Computed properties of Ru4SiPd (P-6m2)

Ru4SiPd was derived from Co4SiGe (P-6m2; itself made from Co2Ge by substitution) by replacing Co by Ru, then replacing Ge by Pd.

Structure relaxed by PBE in the program VASP. Relaxed separately: the machine-learned potential SevenNet-l3i5.

Computing times, on virtual CPUs of a shared server
Method | k-points | One run
PBE (VASP) | 10×10×7 | 3.5 min on 1 CPU
SevenNet-l3i5 | n/a | under 1 s on 1 CPU
One run is the wall time to compute the 6-atom cell from scratch, at fixed geometry with those k-points, plus any analysis of its bands, orbitals and charges, which differs between methods.

A machine-learned potential finds that this structure, once disturbed, distorts and gains at least 152 meV per atom. The density of states is a broadened average over interpolated bands, and can be 20% or more from the value at the Fermi level itself. Bulk Ru4SiPd was computed with parallel spins. At its relaxed geometry under PBE, the lower of two antiparallel starts ends within 15 meV per magnetic atom, so the true order is left open.

The crystal is hexagonal (P-6m2). Its primitive cell in extended XYZ format, in Å:
6
Lattice="4.2934 0 0 -2.1467 3.7182 0 0 0 5.2783" pbc="T T T"
Si 0 2.479 0
Ru 0 2.479 2.639
Ru 2.147 1.239 3.942
Ru 2.147 1.239 1.336
Ru 0 0 0
Pd 0 0 2.639

At 0 K, SevenNet-l3i5 finds it unstable, with imaginary vibration at the zone centre (down to 113i cm⁻¹). In PBE it is unstable against its elements.

Formation energy (eV/atom): PBE gives 0.176, SevenNet-l3i5 gives 0.067
Spin moment per atom (μB): PBE gives 0.29
Volume per atom (Å³): PBE gives 14.04, SevenNet-l3i5 gives 14.02
Density of states at E_F (states/eV per atom): PBE gives 1.34

It has no band gap in PBE, and the states at the Fermi level are mainly Ru d.